AuGaSSe (Cm)

AuGaSSe was built from InGaSSe (Cm; itself made from InSe by substitution) by replacing In by Au.

How was it computed?
The geometry is from PBE+D3(BJ) (VASP, 450 eV cutoff) under symmetry constraints.

Computing times, on virtual CPUs of a shared server
Method | k-points | One run
PBE+D3(BJ) (VASP) | 10×10×8 | 2.6 min on 1 CPU
r2SCAN+D3(BJ) (VASP) | 10×10×8 | 4.2 min on 2 CPUs
One run is the wall time to compute the 4-atom cell from scratch, at fixed geometry with those k-points, plus any analysis of its bands, orbitals and charges, which differs between methods.

The cell's proportions changed by 40% as it relaxed. The density of states is a broadened average over interpolated bands, and can be 20% or more from the value at the Fermi level itself. The orbitals' densities at the program's own Fermi level add up to more than the PBE+D3(BJ) density of states. Two such values in three are over 10% too low, and some by half. The formation energy's elemental references include the S8 molecule. The Fermi velocity is from interpolated bands, which at times puts it 10 to 20% too low.

Where are the atoms?
The crystal is monoclinic (Cm). Its primitive cell in JSON:
{"lattice_angstrom": [[-5.1316, -2.1693, -0.679], [-5.1316, 2.1693, -0.679], [0.9933, 0.0, -3.7089]], "species": ["S", "Ga", "Se", "Au"], "fractional": [[0.6496, 0.6496, 0.7677], [0.8764, 0.8764, 0.9491], [0.3548, 0.3548, 0.3084], [0.1192, 0.1192, 0.9748]]}

What does the calculation predict?
Property | PBE+D3(BJ)
Formation energy (eV/atom) | −0.116
Volume per atom (Å³) | 21.38
Density of states at E_F (states/eV per atom) | 0.22
Mean Fermi velocity (10⁵ m/s) | 2.9

It has no band gap in PBE+D3(BJ). Local-orbital LDA in the program SIESTA has no result, as its relaxation didn't settle in 14 steps.